Relaxed structures: Pt4PbBi2Sb

Biaxial strain was applied to Pt4PbBi2Sb in the (001) plane. Positive strain is tensile. Indices refer to the conventional cell of the ordered crystal (Pmm2). The atoms and the rest of the lattice relaxed, so that the only stress is the imposed one.

Pt4PbBi2Sb (Pmm2), -1.5% biaxial strain in the (001) plane, relaxed in PBE (VASP):
{"group": "Pmm2", "cell": {"a": 4.299, "b": 5.483, "c": 7.713}, "sites": [["Bi", "1a", 0, 0, 0.3381], ["Bi", "1c", 0.5, 0, 0.8348], ["Pb", "1d", 0.5, 0.5, 0.4933], ["Pt", "2g", 0, 0.2532, 0.6768], ["Pt", "2h", 0.5, 0.2522, 0.1571], ["Sb", "1b", 0, 0.5, 0.9993]]}

Pt4PbBi2Sb (Pmm2), +1.5% biaxial strain in the (001) plane, relaxed in PBE (VASP):
{"group": "Pmm2", "cell": {"a": 4.43, "b": 5.65, "c": 7.438}, "sites": [["Bi", "1a", 0, 0, 0.3314], ["Bi", "1c", 0.5, 0, 0.8272], ["Pb", "1d", 0.5, 0.5, 0.5012], ["Pt", "2g", 0, 0.2535, 0.6776], ["Pt", "2h", 0.5, 0.2535, 0.1567], ["Sb", "1b", 0, 0.5, 0.0051]]}

Pt4PbBi2Sb (Pmm2), +3% biaxial strain in the (001) plane, relaxed in PBE (VASP):
{"group": "Pmm2", "cell": {"a": 4.496, "b": 5.734, "c": 7.305}, "sites": [["Bi", "1a", 0, 0, 0.3281], ["Bi", "1c", 0.5, 0, 0.8235], ["Pb", "1d", 0.5, 0.5, 0.5051], ["Pt", "2g", 0, 0.2536, 0.678], ["Pt", "2h", 0.5, 0.2543, 0.1563], ["Sb", "1b", 0, 0.5, 0.008]]}

Pt4PbBi2Sb (Pmm2), +3% biaxial strain in the (001) plane, other dimensions held, relaxed in PBE (VASP):
{"group": "Pmm2", "cell": {"a": 4.496, "b": 5.734, "c": 7.573}, "sites": [["Bi", "1a", 0, 0, 0.3311], ["Bi", "1c", 0.5, 0, 0.8284], ["Pb", "1d", 0.5, 0.5, 0.5008], ["Pt", "2g", 0, 0.2535, 0.6794], ["Pt", "2h", 0.5, 0.2541, 0.1554], ["Sb", "1b", 0, 0.5, 0.0036]]}
